Crystal record: LiInS2 (I4/mcm)

This crystal was modelled from KInS2 (I4/mcm) by replacing K by Li.

How was it computed?
r2SCAN: meta-GGA DFT (VASP), gave the structure
HSE06: hybrid DFT (VASP), at the r2SCAN geometry
PBEsol: plane-wave DFT (Quantum ESPRESSO), relaxed for itself

Computing times, on virtual CPUs of a shared Intel Xeon server
Method | k-points | One run
r2SCAN (VASP) | 5×5×5 | not given
PBEsol (Quantum ESPRESSO) | 5×5×5 | 3.8 min on 1 CPU
r2SCAN+rVV10 (VASP) | 5×5×5 | not given
TASK (GPAW) | 5×5×5 | not given
CAM-B3LYP (VASP) | 3×3×3 | not given
HSE06 (VASP) | 3×3×3 | not given
One run is the wall time to compute the 8-atom cell from scratch, at fixed geometry with those k-points, plus any analysis of its bands, orbitals and charges, which differs between methods. Semilocal runs correct the energies, forces and stresses of HSE06 (VASP) for a coarse k-mesh, and a single run's time leaves them out.

A machine-learned potential finds that this structure, once disturbed, distorts and gains at least 99 meV per atom. The formation energy's elemental references include the S8 molecule. The HSE06 k-mesh is coarse, which can put its gap about 0.05 eV off.

Where are the atoms?
The crystal is tetragonal (I4/mcm). Its primitive cell in POSCAR format:
LiInS2
1.0
-3.5765 3.5765 3.2583
3.5765 -3.5765 3.2583
3.5765 3.5765 -3.2583
S Li In
4 2 2
Direct
0.6857 0.1857 0.8713
0.3143 0.8143 0.1287
0.1857 0.3143 0.5
0.8143 0.6857 0.5
0.25 0.25 0
0.75 0.75 0
0.75 0.25 0.5
0.25 0.75 0.5

What does the calculation predict?
Property | Method and value
Band gap (eV) | r2SCAN gives 2.38, HSE06 gives 2.81, PBEsol gives 1.68
Formation energy (eV/atom) | r2SCAN gives −0.930, PBEsol gives −0.787
Volume per atom (Å³) | r2SCAN gives 20.84, PBEsol gives 19.91
Harmonic-mean electron mass (m_e) | r2SCAN gives 0.298, HSE06 gives 0.270, PBEsol gives 0.269

In r2SCAN the gap is indirect; the valence edge is mainly S p; the conduction edge is mainly S s, In s and S p. CAM-B3LYP typically makes a semiconductor's gap 2.5 eV too wide. The hybrid CAM-B3LYP in the program VASP disagrees on the band gap, giving 5.52 eV.

What has been measured?
A sample of this composition has been made, with a cell that fits Pna21 (quoted by Fossier et al., 2004).

What is known of its stability?
At 0 K, PBEsol finds it unstable, with imaginary vibration at the zone centre (down to 153i cm⁻¹).